Relaxed structures: In3Al2As2Sb3

In In3Al2As2Sb3, one Al atom in 6 (site 2 of 2) was replaced by Zn, Cd or Hg. All runs used one cell of 30 atoms, in which the atoms and the lattice relaxed.

In3Al2As2Sb3 (Cm), relaxed in r2SCAN (VASP):
{"group": "Cm", "cell": {"a": 7.59, "b": 4.389, "c": 18.265, "beta": 97.95}, "sites": [["Al", "2a", 0.0963, 0.5, 0.7882], ["Al", "2a", 0.299, 0.5, 0.3973], ["As", "2a", 0.2509, 0, 0.7523], ["As", "2a", 0.4535, 0, 0.3609], ["In", "2a", 0.2022, 0, 0.6059], ["In", "2a", 0.405, 0, 0.2146], ["In", "2a", 0.4992, 0.5, 0.9975], ["Sb", "2a", 0.0507, 0, 0.1527], ["Sb", "2a", 0.1451, 0.5, 0.936], ["Sb", "2a", 0.3482, 0.5, 0.5445]]}

In3Al2As2Sb3 (Cm), relaxed in PBEsol (VASP):
{"group": "Cm", "cell": {"a": 7.567, "b": 4.372, "c": 18.173, "beta": 97.97}, "sites": [["Al", "2a", 0.0959, 0.5, 0.7872], ["Al", "2a", 0.2987, 0.5, 0.3965], ["As", "2a", 0.2511, 0, 0.7529], ["As", "2a", 0.4537, 0, 0.3615], ["In", "2a", 0.2022, 0, 0.6062], ["In", "2a", 0.4053, 0, 0.2151], ["In", "2a", 0.499, 0.5, 0.9976], ["Sb", "2a", 0.0509, 0, 0.1527], ["Sb", "2a", 0.145, 0.5, 0.9358], ["Sb", "2a", 0.3482, 0.5, 0.5445]]}

Zn substituting for Al (site 2 of 2) in In3Al2As2Sb3 (Cm), 1 in 6, relaxed in r2SCAN (VASP):
30
Lattice="-6.5176 -3.763 0.0055 6.5281 -3.7811 -0.0028 2.161 1.2477 18.185" pbc="T T T"
In 2.202 -3.788 0.053
In -2.169 -3.743 0.056
In -0.025 -0.015 0.053
Sb 0.002 -5.033 1.191
Sb -2.179 -1.258 1.235
Sb 2.17 -1.263 1.188
Al 0.004 -5.032 3.899
Zn -2.174 -1.255 3.902
Al 2.173 -1.261 3.896
As -4.372 -2.524 4.483
As 0.023 -2.531 4.479
As 4.347 -2.495 4.477
In -4.366 -2.521 7.096
In 0.018 -2.527 7.093
In 4.349 -2.501 7.09
Sb -2.174 -3.756 8.296
Sb 2.189 -3.786 8.293
Sb -0.02 -0.011 8.291
Al -2.177 -3.769 10.957
Al 2.176 -3.782 10.954
Al -0.012 -0.007 10.952
As -0.002 -5.035 11.62
As -2.18 -1.259 11.635
As 2.166 -1.265 11.618
In 0.005 -5.035 14.272
In -2.17 -1.253 14.284
In 2.17 -1.259 14.27
Sb -4.352 -2.512 15.428
Sb -0.003 -2.527 15.426
Sb 4.339 -2.52 15.423

Zn substituting for Al (site 2 of 2) in In3Al2As2Sb3 (Cm), 1 in 6, relaxed in PBEsol (VASP):
30
Lattice="-6.4999 -3.7527 0.0037 6.5072 -3.7653 -0.0019 2.1588 1.2464 18.0813" pbc="T T T"
In 2.198 -3.776 0.054
In -2.164 -3.727 0.056
In -0.027 -0.015 0.053
Sb 0.002 -5.014 1.183
Sb -2.17 -1.253 1.241
Sb 2.165 -1.257 1.181
Al 0.002 -5.014 3.883
Zn -2.171 -1.254 3.89
Al 2.166 -1.257 3.882
As -4.345 -2.509 4.443
As 0.005 -2.513 4.44
As 4.334 -2.504 4.438
In 0.021 -2.518 7.049
In 4.337 -2.488 7.048
In -4.353 -2.513 7.052
Sb 2.185 -3.771 8.243
Sb -2.166 -3.741 8.244
Sb -0.018 -0.01 8.241
Al -2.17 -3.756 10.903
Al 2.169 -3.767 10.901
Al -0.01 -0.006 10.9
As -0.002 -5.016 11.547
As 2.162 -1.259 11.545
As -2.173 -1.254 11.561
In 0.004 -5.017 14.189
In 2.164 -1.254 14.187
In -2.163 -1.249 14.201
Sb -4.336 -2.504 15.34
Sb 0 -2.515 15.339
Sb 4.329 -2.508 15.337

Cd substituting for Al (site 2 of 2) in In3Al2As2Sb3 (Cm), 1 in 6, relaxed in r2SCAN (VASP):
30
Lattice="-6.56 -3.7874 -0.0025 6.5646 -3.7954 0.0012 2.1917 1.2654 18.2216" pbc="T T T"
In -2.181 -3.794 0.022
In 2.188 -3.787 0.024
In 0.003 0.001 0.026
Sb -2.191 -1.265 1.102
Sb 0.003 -5.057 1.189
Sb 2.187 -1.264 1.19
Al 0.005 -5.055 3.912
Cd -2.185 -1.261 3.925
Al 2.189 -1.264 3.913
As -4.506 -2.601 4.527
As 0.134 -2.604 4.527
As 4.376 -2.377 4.528
In -4.408 -2.545 7.136
In 0.045 -2.549 7.137
In 4.379 -2.482 7.138
Sb -2.183 -3.753 8.32
Sb 2.223 -3.809 8.321
Sb -0.03 -0.017 8.315
Al -2.183 -3.778 10.984
Al 2.202 -3.797 10.985
Al -0.007 -0.004 10.978
As 0.005 -5.058 11.631
As 2.187 -1.262 11.632
As -2.181 -1.259 11.663
In 0.01 -5.063 14.287
In -2.17 -1.253 14.314
In 2.185 -1.255 14.288
Sb -4.363 -2.519 15.429
Sb 0.01 -2.544 15.428
Sb 4.366 -2.515 15.429

Cd substituting for Al (site 2 of 2) in In3Al2As2Sb3 (Cm), 1 in 6, relaxed in PBEsol (VASP):
30
Lattice="-6.5424 -3.7772 -0.0069 6.5459 -3.7833 0.0034 2.195 1.2673 18.1005" pbc="T T T"
In -2.175 -3.783 0.019
In 2.182 -3.775 0.023
In 0.003 0.002 0.027
Sb -2.186 -1.262 1.095
Sb 0.003 -5.041 1.176
Sb 2.182 -1.26 1.18
Al 0.006 -5.038 3.89
Cd -2.176 -1.256 3.893
Al 2.186 -1.259 3.893
As -4.472 -2.582 4.48
As 0.116 -2.584 4.484
As 4.366 -2.391 4.487
In -4.39 -2.534 7.086
In 0.048 -2.539 7.09
In 4.371 -2.472 7.093
Sb 2.22 -3.796 8.265
Sb -2.174 -3.74 8.262
Sb -0.026 -0.015 8.258
Al -2.171 -3.764 10.924
Al 2.2 -3.782 10.928
Al 0 0 10.919
As 0.01 -5.04 11.544
As 2.186 -1.255 11.547
As -2.17 -1.253 11.577
In 0.016 -5.046 14.191
In -2.157 -1.245 14.219
In 2.184 -1.247 14.194
Sb -4.344 -2.508 15.323
Sb 0.017 -2.534 15.323
Sb 4.36 -2.502 15.327

Hg substituting for Al (site 2 of 2) in In3Al2As2Sb3 (Cm), 1 in 6, relaxed in r2SCAN (VASP):
30
Lattice="-6.5679 -3.792 -0.0084 6.5697 -3.7951 0.0042 2.2065 1.2739 18.2083" pbc="T T T"
In -6.559 -3.787 0.02
In -2.185 -3.803 0.018
In 2.184 -3.786 0.022
Sb -2.194 -1.267 1.081
Sb 0.002 -5.058 1.185
Sb 2.19 -1.265 1.189
Al 0.005 -5.055 3.903
Hg -2.182 -1.26 3.896
Al 2.194 -1.263 3.907
As -4.507 -2.602 4.521
As 0.135 -2.603 4.527
As 4.383 -2.376 4.531
In -4.4 -2.54 7.128
In 0.044 -2.545 7.135
In 4.388 -2.485 7.139
Sb -2.181 -3.756 8.312
Sb 2.226 -3.806 8.316
Sb -0.02 -0.011 8.308
Al -2.179 -3.776 10.976
Al 2.21 -3.794 10.981
Al 0.002 0.001 10.972
As 0.011 -5.057 11.621
As 2.196 -1.257 11.625
As -2.176 -1.256 11.653
In 0.017 -5.063 14.278
In -2.163 -1.249 14.305
In 2.193 -1.249 14.282
Sb -4.358 -2.516 15.413
Sb 0.018 -2.542 15.412
Sb 4.377 -2.508 15.416

Hg substituting for Al (site 2 of 2) in In3Al2As2Sb3 (Cm), 1 in 6, relaxed in PBEsol (VASP):
30
Lattice="-6.5477 -3.7803 -0.0096 6.5496 -3.7836 0.0048 2.2023 1.2715 18.1002" pbc="T T T"
In -6.538 -3.775 0.018
In -2.178 -3.793 0.017
In 2.176 -3.773 0.021
Sb -2.188 -1.263 1.075
Sb 0.002 -5.043 1.177
Sb 2.183 -1.261 1.182
Al 0.005 -5.04 3.888
Hg -2.176 -1.256 3.868
Al 2.187 -1.259 3.893
As -4.47 -2.581 4.481
As 0.111 -2.582 4.487
As 4.369 -2.397 4.492
In -4.385 -2.532 7.085
In 0.046 -2.536 7.093
In 4.376 -2.476 7.097
Sb 2.221 -3.794 8.266
Sb -2.173 -3.743 8.262
Sb -0.019 -0.011 8.258
Al -2.171 -3.765 10.925
Al 2.204 -3.781 10.93
Al 0.004 0.002 10.921
As 0.012 -5.041 11.544
As 2.19 -1.253 11.549
As -2.168 -1.252 11.577
In 0.02 -5.046 14.191
In -2.153 -1.243 14.219
In 2.19 -1.243 14.196
Sb -4.342 -2.507 15.32
Sb 0.021 -2.532 15.32
Sb 4.367 -2.499 15.325
